Crystal record: Pd5Ag2Au (Cmmm)

This crystal was built from Pd5Ag3 (Cmmm) by replacing 33.3% of the Ag by Au in an ordered pattern.

The geometry is from r2SCAN (our DFT code, 500 eV cutoff) under symmetry constraints. Values from the hybrid HSE06 (our DFT code) and PBEsol (our DFT code) follow a separate relaxation.

Computing times, on virtual CPUs of a shared Intel Xeon server
Method | k-points | One run
r2SCAN (our DFT code) | 7×7×10 | 2.5 min on 1 CPU
PBEsol (our DFT code) | 7×7×10 | 93 s on 1 CPU
OFR2 (VASP) | 7×7×10 | not given
r2SCAN+rVV10 (our DFT code) | 7×7×10 | 91 s on 2 CPUs
HSE06 (our DFT code) | 6×6×8 | 63 s on 8 CPUs
One run is the wall time to compute the 8-atom cell from scratch, at fixed geometry with those k-points, plus any analysis of its bands, orbitals and charges, which differs between methods.

HSE06 tends to make a metal's bands too wide and its moments too large, so a GGA is often nearer to measurement. The density of states is a broadened average over interpolated bands, and can be 20% or more from the value at the Fermi level itself.

The crystal is orthorhombic (Cmmm). Its primitive cell in JSON:
{"lattice_angstrom": [[3.9784, -3.9911, 0.0], [3.9784, 3.9911, 0.0], [0.0, 0.0, 3.9685]], "species": ["Pd", "Pd", "Pd", "Pd", "Pd", "Au", "Ag", "Ag"], "fractional": [[0.0, 0.0, 0.0], [0.0, 0.5, 0.0], [0.5, 0.0, 0.0], [0.7526, 0.2474, 0.5], [0.2474, 0.7526, 0.5], [0.5, 0.5, 0.0], [0.248, 0.248, 0.5], [0.752, 0.752, 0.5]]}

Property | Method and value
Formation energy (eV/atom) | r2SCAN gives −0.064, HSE06 gives −0.094, PBEsol gives −0.038
Volume per atom (Å³) | r2SCAN gives 15.75, HSE06 gives 15.86, PBEsol gives 15.30
Bulk modulus (GPa) | r2SCAN gives 158, HSE06 gives 144, PBEsol gives 177
Density of states within 0.4 eV of E_F (states/eV per atom) | r2SCAN gives 0.83, HSE06 gives 0.59, PBEsol gives 0.90

It has no band gap in r2SCAN, and the states at the Fermi level are mainly Pd d. It has none in HSE06 either.

At 0 K, PBEsol finds no imaginary vibration at the zone centre. Its r2SCAN energy of mixing from Pd5Ag3 and Pd5Au3 in the Cmmm structure is −3 meV/atom.